Relaxed structures: WV3N4

In WV3N4, every N atom was replaced by C, P or As. Each began in the structure of WV3N4, and the atoms and the lattice relaxed within its symmetry.

WV3N4 (P-3m1), relaxed in PBEsol (VASP):
{"group": "P-3m1", "cell": {"a": 2.749, "c": 10.761}, "sites": [["N", "2d", "1/3", "2/3", 0.6369], ["N", "2d", "1/3", "2/3", 0.877], ["V", "1a", 0, 0, 0], ["V", "2c", 0, 0, 0.2428], ["W", "1b", 0, 0, 0.5]]}

WV3C4 (P-3m1), held on the lattice of WV3N4, relaxed in PBEsol (VASP):
{"group": "P-3m1", "cell": {"a": 2.749, "c": 10.761}, "sites": [["C", "2d", "1/3", "2/3", 0.6354], ["C", "2d", "1/3", "2/3", 0.8808], ["V", "1a", 0, 0, 0], ["V", "2c", 0, 0, 0.2425], ["W", "1b", 0, 0, 0.5]]}
